Relaxed structures: AgCu2O4

In AgCu2O4, one Cu atom in 8 was replaced by Zn, Cd or Pt. All runs used one cell of 28 atoms, in which the atoms and the lattice relaxed.

AgCu2O4 (C2/c), relaxed in r2SCAN:
{"group": "C2/c", "cell": {"a": 7.727, "b": 10.09, "c": 5.464, "beta": 134.99}, "sites": [["Ag", "4e", 0, 0.375, 0.75], ["Cu", "4a", 0, 0, 0], ["Cu", "4d", 0.25, 0.25, 0.5], ["O", "8f", 0.1913, 0.1491, 0.7178], ["O", "8f", 0.2235, 0.3991, 0.6648]]}

AgCu2O4 (C2/c), relaxed in PBEsol:
{"group": "C2/c", "cell": {"a": 7.672, "b": 10.11, "c": 5.425, "beta": 134.99}, "sites": [["Ag", "4e", 0, 0.375, 0.75], ["Cu", "4a", 0, 0, 0], ["Cu", "4d", 0.25, 0.25, 0.5], ["O", "8f", 0.1906, 0.1499, 0.7214], ["O", "8f", 0.2192, 0.3999, 0.6597]]}

AgCu2O4 (C2/c), relaxed in HSE06:
{"group": "C2/c", "cell": {"a": 7.758, "b": 10.184, "c": 5.485, "beta": 134.99}, "sites": [["Ag", "4e", 0, 0.3751, 0.75], ["Cu", "4a", 0, 0, 0], ["Cu", "4d", 0.25, 0.25, 0.5], ["O", "8f", 0.2087, 0.1402, 0.723], ["O", "8f", 0.2358, 0.3902, 0.6947]]}

Zn substituting for Cu in AgCu2O4 (C2/c), 1 in 8, relaxed in r2SCAN:
28
Lattice="-2.711 2.678 -5.0778 2.7579 -2.7254 -5.1287 -5.4927 -5.4273 -0.0003" pbc="T T T"
O -4.221 -4.452 -7.917
O -1.188 -1.07 -7.9
Ag 0.025 -2.736 -7.654
Ag -5.415 -2.755 -7.634
O -1.643 -3.954 -7.432
O -3.738 -1.545 -7.407
Cu -4.093 -5.454 -6.386
Cu -1.375 -0.03 -6.392
O -4.368 -3.933 -5.405
O 1.045 -3.936 -5.364
O -6.532 -1.565 -5.295
O -1.051 -1.527 -5.339
Ag -2.718 -2.745 -5.118
Ag 2.721 -2.725 -5.137
O -3.965 -6.456 -4.855
O -1.505 -4.411 -4.871
O -3.958 -1.094 -4.859
O -1.597 0.989 -4.909
Zn -5.472 -4.091 -3.821
Cu 0.009 -4.079 -3.847
Cu -5.46 -1.399 -3.804
Cu 0.008 -1.356 -3.838
O -1.493 -1.661 -2.784
O -3.855 -3.744 -2.733
O 1.08 -1.19 -2.347
O -6.576 -4.249 -2.238
Cu -4.076 -2.725 -1.25
Cu -1.37 -2.717 -1.282

Zn substituting for Cu in AgCu2O4 (C2/c), 1 in 8, relaxed in PBEsol:
28
Lattice="-2.701 2.6701 -5.084 2.7395 -2.705 -5.124 -5.4605 -5.3951 0.0018" pbc="T T T"
O -4.225 -4.426 -7.925
O -1.167 -1.05 -7.91
Ag 0.019 -2.716 -7.653
Ag -5.39 -2.733 -7.638
O -1.647 -3.904 -7.42
O -3.717 -1.55 -7.399
Cu -4.074 -5.414 -6.383
Cu -1.371 -0.023 -6.394
O -4.355 -3.881 -5.412
O 1.03 -3.883 -5.369
O -6.494 -1.565 -5.31
O -1.04 -1.53 -5.349
Ag -2.706 -2.717 -5.115
Ag 2.703 -2.701 -5.131
O -1.52 -4.383 -4.858
O -1.61 0.988 -4.901
O -3.922 -6.403 -4.842
O -3.918 -1.067 -4.849
Zn -5.444 -4.062 -3.821
Cu 0.007 -4.052 -3.842
Cu -5.434 -1.383 -3.807
Cu 0.007 -1.346 -3.837
O -1.508 -1.662 -2.796
O -3.816 -3.716 -2.743
O 1.067 -1.163 -2.335
O -6.532 -4.243 -2.231
Cu -4.055 -2.706 -1.251
Cu -1.363 -2.699 -1.28

Zn substituting for Cu in AgCu2O4 (C2/c), 1 in 8, relaxed in HSE06:
28
Lattice="-2.7188 2.6858 -5.1294 2.7861 -2.7258 -5.1875 -5.498 -5.4045 0.0145" pbc="T T T"
O -4.16 -4.348 -7.91
O -1.222 -1.143 -7.904
Ag -5.402 -2.732 -7.687
Ag 0.053 -2.722 -7.731
O -1.525 -3.998 -7.586
O -3.801 -1.48 -7.552
Cu -1.372 -0.016 -6.456
Cu -4.081 -5.43 -6.443
O -4.301 -3.962 -5.397
O 1.137 -3.976 -5.348
O -6.633 -1.49 -5.265
O -1.138 -1.458 -5.313
Ag -2.716 -2.734 -5.169
Ag 2.739 -2.724 -5.213
O -4.001 -6.512 -4.975
O -1.441 -4.313 -4.995
O -4.022 -1.176 -4.994
O -1.577 1.072 -5.029
Cu 0.028 -4.071 -3.885
Cu 0.02 -1.345 -3.879
Zn -5.474 -4.067 -3.849
Cu -5.469 -1.385 -3.833
O -3.872 -3.803 -2.683
O -1.427 -1.554 -2.719
O 1.184 -1.24 -2.447
O -6.646 -4.173 -2.301
Cu -4.077 -2.715 -1.256
Cu -1.365 -2.708 -1.291

Cd substituting for Cu in AgCu2O4 (C2/c), 1 in 8, relaxed in r2SCAN:
28
Lattice="-2.7128 2.6843 -5.128 2.8097 -2.7072 -5.1931 -5.5699 -5.4391 0.0396" pbc="T T T"
O -4.213 -4.522 -8.009
O -1.165 -1.082 -7.984
Ag -5.38 -2.779 -7.679
Ag 0.033 -2.753 -7.706
O -1.624 -3.97 -7.516
O -3.699 -1.542 -7.462
O 1.657 -1.597 -7.312
Cu -1.393 -0.024 -6.487
Cu -4.123 -5.447 -6.424
O -4.333 -3.858 -5.576
O 1.023 -3.914 -5.426
O -1.052 -1.486 -5.372
O -6.627 -1.557 -5.285
Ag -2.709 -2.702 -5.182
Ag 2.704 -2.677 -5.208
O -1.761 0.985 -5.036
O -1.511 -4.373 -4.904
O -4.011 -1.084 -4.902
O -4.033 -6.373 -4.839
Cu 0.019 -4.07 -3.88
Cu 0.023 -1.351 -3.871
Cd -5.528 -4.094 -3.828
Cu -5.509 -1.397 -3.824
O -1.474 -1.665 -2.793
O -3.725 -3.733 -2.659
O 1.142 -1.192 -2.41
Cu -1.386 -2.716 -1.283
Cu -4.093 -2.725 -1.208

Cd substituting for Cu in AgCu2O4 (C2/c), 1 in 8, relaxed in PBEsol:
28
Lattice="-2.7047 2.6723 -5.1283 2.7913 -2.6954 -5.1883 -5.5344 -5.4061 0.0342" pbc="T T T"
O -4.219 -4.489 -8.013
O -1.147 -1.068 -7.989
Ag -5.358 -2.76 -7.682
Ag 0.027 -2.741 -7.705
O -1.629 -3.929 -7.503
O -3.684 -1.553 -7.455
O 1.649 -1.605 -7.307
Cu -1.388 -0.022 -6.484
Cu -4.101 -5.416 -6.425
O -4.318 -3.82 -5.578
O 1.015 -3.873 -5.43
O -1.04 -1.497 -5.382
O -6.589 -1.564 -5.3
Ag -2.695 -2.684 -5.18
Ag 2.69 -2.665 -5.203
O -1.765 0.976 -5.021
O -1.521 -4.357 -4.896
O -3.969 -1.064 -4.891
O -3.984 -6.342 -4.838
Cu 0.018 -4.049 -3.878
Cu 0.022 -1.347 -3.87
Cd -5.497 -4.068 -3.831
Cu -5.482 -1.383 -3.827
O -1.491 -1.666 -2.806
O -3.695 -3.706 -2.676
O 1.129 -1.166 -2.396
Cu -1.378 -2.701 -1.284
Cu -4.072 -2.708 -1.213

Cd substituting for Cu in AgCu2O4 (C2/c), 1 in 8, relaxed in HSE06:
28
Lattice="-2.7325 2.7088 -5.2016 2.8204 -2.6929 -5.2421 -5.5661 -5.4145 0.0556" pbc="T T T"
O -4.176 -4.4 -8.015
O -1.222 -1.147 -7.992
Ag 0.038 -2.73 -7.777
O -1.528 -4.005 -7.673
Ag -5.389 -2.742 -7.741
O -3.785 -1.473 -7.615
O 1.601 -1.53 -7.461
Cu -1.402 0.012 -6.566
Cu -4.121 -5.403 -6.484
O -4.278 -3.862 -5.562
O 1.108 -3.918 -5.408
Ag 2.713 -2.649 -5.282
O -6.728 -1.448 -5.272
O -1.149 -1.386 -5.35
Ag -2.714 -2.661 -5.246
O -1.723 1.109 -5.177
O -4.067 -6.406 -4.953
O -1.454 -4.244 -5.031
O -4.069 -1.127 -5.046
Cd -5.531 -4.057 -3.863
Cu 0.028 -4.05 -3.911
Cu -5.52 -1.365 -3.867
Cu 0.023 -1.334 -3.914
O -1.428 -1.571 -2.735
O -3.774 -3.807 -2.604
O 1.231 -1.251 -2.509
Cu -1.382 -2.704 -1.29
Cu -4.095 -2.711 -1.215

Pt substituting for Cu in AgCu2O4 (C2/c), 1 in 8, relaxed in r2SCAN:
28
Lattice="-2.7573 2.7384 -5.0836 2.7716 -2.7481 -5.0965 -5.4903 -5.448 0.0024" pbc="T T T"
O -4.266 -4.427 -7.886
O -1.218 -1.074 -7.876
Ag -0.009 -2.764 -7.63
Ag -5.459 -2.74 -7.621
O -1.692 -3.974 -7.4
O -3.779 -1.502 -7.389
Cu -4.104 -5.459 -6.362
Cu -1.333 -5.454 -6.352
Cu -1.385 -0.016 -6.375
O -4.408 -3.907 -5.409
O 1.061 -3.968 -5.338
O -6.574 -1.476 -5.321
O -1.026 -1.496 -5.327
Ag -2.708 -2.706 -5.096
Ag 2.742 -2.73 -5.105
O -1.499 -4.396 -4.851
O -1.614 1.049 -4.871
O -3.942 -6.491 -4.838
O -3.985 -1.045 -4.85
Pt -5.49 -4.085 -3.814
Cu 0.02 -4.104 -3.821
Cu -5.509 -1.382 -3.819
Cu 0.019 -1.34 -3.811
O -3.875 -3.77 -2.759
O -1.504 -1.677 -2.78
O 1.085 -1.246 -2.309
O -6.572 -4.263 -2.218
Cu -1.366 -2.73 -1.273

Pt substituting for Cu in AgCu2O4 (C2/c), 1 in 8, relaxed in PBEsol:
28
Lattice="-2.7466 2.7268 -5.0919 2.7456 -2.7302 -5.0932 -5.4572 -5.4221 -0.0025" pbc="T T T"
O -4.273 -4.403 -7.898
O -1.205 -1.065 -7.889
Ag -0.024 -2.75 -7.63
Ag -5.442 -2.726 -7.629
O -1.702 -3.932 -7.392
O -3.769 -1.514 -7.389
Cu -4.089 -5.429 -6.368
Cu -1.34 -5.423 -6.353
Cu -1.381 -0.013 -6.381
O -4.387 -3.867 -5.411
O 1.048 -3.921 -5.344
O -6.534 -1.484 -5.341
O -1.019 -1.504 -5.342
Ag -2.697 -2.685 -5.104
Ag 2.721 -2.709 -5.104
O -1.615 1.05 -4.87
O -3.905 -6.454 -4.838
O -1.516 -4.37 -4.845
O -3.942 -1.028 -4.847
Pt -5.462 -4.063 -3.821
Cu 0.013 -4.081 -3.821
Cu -5.478 -1.374 -3.828
Cu 0.011 -1.331 -3.813
O -3.852 -3.755 -2.77
O -1.525 -1.677 -2.793
O 1.067 -1.221 -2.3
O -6.537 -4.26 -2.231
Cu -1.36 -2.716 -1.274

Pt substituting for Cu in AgCu2O4 (C2/c), 1 in 8, relaxed in HSE06:
28
Lattice="-2.7343 2.7523 -5.1298 2.7944 -2.7263 -5.1485 -5.4898 -5.4399 0.0462" pbc="T T T"
O -4.168 -4.33 -7.859
O -1.222 -1.126 -7.865
Ag -5.413 -2.714 -7.657
Ag 0.046 -2.725 -7.688
O -1.541 -3.99 -7.54
O -3.807 -1.428 -7.513
Cu -4.075 -5.428 -6.386
Cu -1.361 0.011 -6.419
O -4.34 -3.915 -5.385
O 1.147 -3.989 -5.305
O -6.646 -1.405 -5.265
O -1.119 -1.427 -5.278
Ag 2.752 -2.703 -5.161
Ag -2.706 -2.692 -5.13
O -1.438 -4.291 -4.953
O -4.02 -1.114 -4.966
O -1.578 1.135 -4.971
O -3.982 -6.527 -4.913
Pt -5.472 -4.065 -3.812
Cu 0.037 -4.085 -3.844
Cu -5.485 -1.38 -3.833
Cu 0.03 -1.311 -3.836
O -3.877 -3.826 -2.698
O -1.435 -1.577 -2.703
O 1.192 -1.286 -2.405
O -6.604 -4.216 -2.239
Cu -4.094 -2.702 -1.25
Cu -1.36 -2.722 -1.27
